Relaxed structures: Ta3Mo

Biaxial strain was applied to Ta3Mo in the (001) plane. Positive strain is tensile. The atoms and the rest of the lattice relaxed, so that the only stress is the imposed one.

Ta3Mo (P4/mmm), -0.75% biaxial strain in the (001) plane, relaxed in LDA (VASP):
{"group": "P4/mmm", "cell": {"a": 4.517, "c": 3.247}, "sites": [["Mo", "1c", 0.5, 0.5, 0], ["Ta", "1a", 0, 0, 0], ["Ta", "2e", 0, 0.5, 0.5]]}

Ta3Mo (P4/mmm), -1.5% biaxial strain in the (001) plane, relaxed in LDA (VASP):
{"group": "P4/mmm", "cell": {"a": 4.483, "c": 3.272}, "sites": [["Mo", "1c", 0.5, 0.5, 0], ["Ta", "1a", 0, 0, 0], ["Ta", "2e", 0, 0.5, 0.5]]}

Ta3Mo (P4/mmm), -2.25% biaxial strain in the (001) plane, relaxed in LDA (VASP):
{"group": "P4/mmm", "cell": {"a": 4.449, "c": 3.298}, "sites": [["Mo", "1c", 0.5, 0.5, 0], ["Ta", "1a", 0, 0, 0], ["Ta", "2e", 0, 0.5, 0.5]]}

Ta3Mo (P4/mmm), -2.25% biaxial strain in the (001) plane, other dimensions held, relaxed in LDA (VASP):
{"group": "P4/mmm", "cell": {"a": 4.449, "c": 3.221}, "sites": [["Mo", "1c", 0.5, 0.5, 0], ["Ta", "1a", 0, 0, 0], ["Ta", "2e", 0, 0.5, 0.5]]}
